Tetragonal EuPd2Ge2 from first principles

The starting structure is that of EuPd2Sn2 (P4/nmm), with Sn replaced by Ge.

VASP relaxed the cell in PBE, with PBE PAW potentials (Ge_d, Pd, Eu), a 500 eV cutoff, Gaussian smearing of 0.1 eV. That geometry also served for all-electron PW91 (FLEUR). A copy was also relaxed with the machine-learned potential PET-OMat-S.

Computing times, on virtual CPUs of a shared server
Method | k-points | One run
PBE (VASP) | 8×8×3 | 9.1 min on 16 CPUs
PET-OMat-S | n/a | under 1 s on 1 CPU
One run is the wall time to compute the 10-atom cell from scratch, at fixed geometry with those k-points, plus any analysis of its bands, orbitals and charges, which differs between methods.

The density of states is a broadened average over interpolated bands, and can be 20% or more from the value at the Fermi level itself. The orbitals' densities at the program's own Fermi level add up to more than the PBE density of states. Two such values in three are over 10% too low, and some by half. PBE: Without U the 4f levels lie too near the Fermi level. PW91: The open 4f shell is treated as ordinary bands, which puts it at or too near the Fermi level, so gaps aren't realistic. The spins were started parallel, and another order may lie lower. The k-mesh alone can make changes of about 3% in the density of states, so its trend here is hardly resolved.

Property | Method and value
Formation energy (eV/atom) | PBE gives −0.745, PET-OMat-S gives −0.746
Spin moment per atom (μB) | PBE gives 1.38, PW91 gives 1.38
Volume per atom (Å³) | PBE gives 19.58, PET-OMat-S gives 19.65
Bulk modulus (GPa) | PET-OMat-S gives 90
Density of states at E_F (states/eV per atom) | PBE gives 1.08, PW91 gives 0.96

It has no band gap in PBE, and the states at the Fermi level are mainly Eu f. Local-orbital revPBE in the program PySCF disagrees on the density of states at E_F, giving 0.52 states/eV per atom.

A sample of this composition has been made, with a cell that fits I4/mmm (quoted by Peters et al., 2023).

At 0 K, PET-OMat-S finds no imaginary vibration in a supercell of 40 atoms.

Tetragonal, P4/nmm (No. 129, origin choice 1), with a = 4.364 Å, c = 10.283 Å
Ge 2b (0, 0, 1/2), 2c (1/2, 0, 0.1274)
Pd 2c (1/2, 0, 0.3705), 2a (0, 0, 0)
Eu 2c (0, 1/2, 0.2533)